Relaxed structures: Rb2KNaCu2As2

In Rb2KNaCu2As2, every As atom was replaced by P or Sb. Each began in the structure of Rb2KNaCu2As2, and the atoms and the lattice relaxed within its symmetry.

Rb2KNaCu2As2 (Pm), relaxed in HSE06 (VASP):
{"group": "Pm", "cell": {"a": 6.326, "b": 5.819, "c": 6.445, "beta": 103.73}, "sites": [["As", "1a", 0.072, 0, 0.4263], ["As", "1b", 0.5667, 0.5, 0.8622], ["Cu", "2c", 0.3168, 0.2432, 0.6587], ["K", "1a", 0.526, 0, 0.2179], ["Na", "1b", 0.8568, 0.5, 0.5293], ["Rb", "1a", 0.8482, 0, 0.8584], ["Rb", "1b", 0.1456, 0.5, 0.1394]]}

Rb2KNaCu2As2 (Pm), relaxed in r2SCAN (VASP):
{"group": "Pm", "cell": {"a": 6.345, "b": 5.766, "c": 6.389, "beta": 104.15}, "sites": [["As", "1a", 0.0693, 0, 0.4265], ["As", "1b", 0.5651, 0.5, 0.8575], ["Cu", "2c", 0.3163, 0.2379, 0.6615], ["K", "1a", 0.5226, 0, 0.2155], ["Na", "1b", 0.8629, 0.5, 0.529], ["Rb", "1a", 0.8467, 0, 0.8605], ["Rb", "1b", 0.1497, 0.5, 0.139]]}

Rb2KNaCu2P2 (Pm), relaxed in r2SCAN (VASP):
{"group": "Pm", "cell": {"a": 6.177, "b": 5.664, "c": 6.298, "beta": 104.47}, "sites": [["Cu", "2c", 0.316, 0.2416, 0.6598], ["K", "1a", 0.5258, 0, 0.2143], ["Na", "1b", 0.8579, 0.5, 0.5304], ["P", "1a", 0.0791, 0, 0.4349], ["P", "1b", 0.5583, 0.5, 0.8494], ["Rb", "1a", 0.8494, 0, 0.8626], ["Rb", "1b", 0.1465, 0.5, 0.1398]]}

Rb2KNaCu2Sb2 (Pm), relaxed in r2SCAN (VASP):
{"group": "Pm", "cell": {"a": 6.385, "b": 6.096, "c": 6.969, "beta": 105.51}, "sites": [["Cu", "2c", 0.3203, 0.2773, 0.6758], ["K", "1b", 0.7777, 0.5, 0.4882], ["Na", "1a", 0.5109, 0, 0.1446], ["Rb", "1a", 0.8686, 0, 0.836], ["Rb", "1b", 0.1441, 0.5, 0.1692], ["Sb", "1a", 0.1323, 0, 0.4225], ["Sb", "1b", 0.5748, 0.5, 0.939]]}

Rb2KNaCu2Sb2 (Pm), held on the lattice of Rb2KNaCu2As2, relaxed in HSE06 (VASP):
{"group": "Pm", "cell": {"a": 6.276, "b": 5.836, "c": 6.494, "beta": 103.73}, "sites": [["Cu", "2c", 0.319, 0.2406, 0.6681], ["K", "1a", 0.5128, 0, 0.1995], ["Na", "1b", 0.8363, 0.5, 0.5086], ["Rb", "1a", 0.8623, 0, 0.8546], ["Rb", "1b", 0.1556, 0.5, 0.1469], ["Sb", "1a", 0.0559, 0, 0.4098], ["Sb", "1b", 0.588, 0.5, 0.8955]]}

Rb2KNaCu2Sb2 (Pm), held on the lattice of Rb2KNaCu2As2, relaxed in r2SCAN (VASP):
{"group": "Pm", "cell": {"a": 6.341, "b": 5.768, "c": 6.395, "beta": 104.17}, "sites": [["Cu", "2c", 0.3195, 0.2326, 0.6737], ["K", "1a", 0.5098, 0, 0.2046], ["Na", "1b", 0.8409, 0.5, 0.5006], ["Rb", "1a", 0.8587, 0, 0.8552], ["Rb", "1b", 0.1593, 0.5, 0.1416], ["Sb", "1a", 0.0526, 0, 0.4098], ["Sb", "1b", 0.5886, 0.5, 0.8918]]}
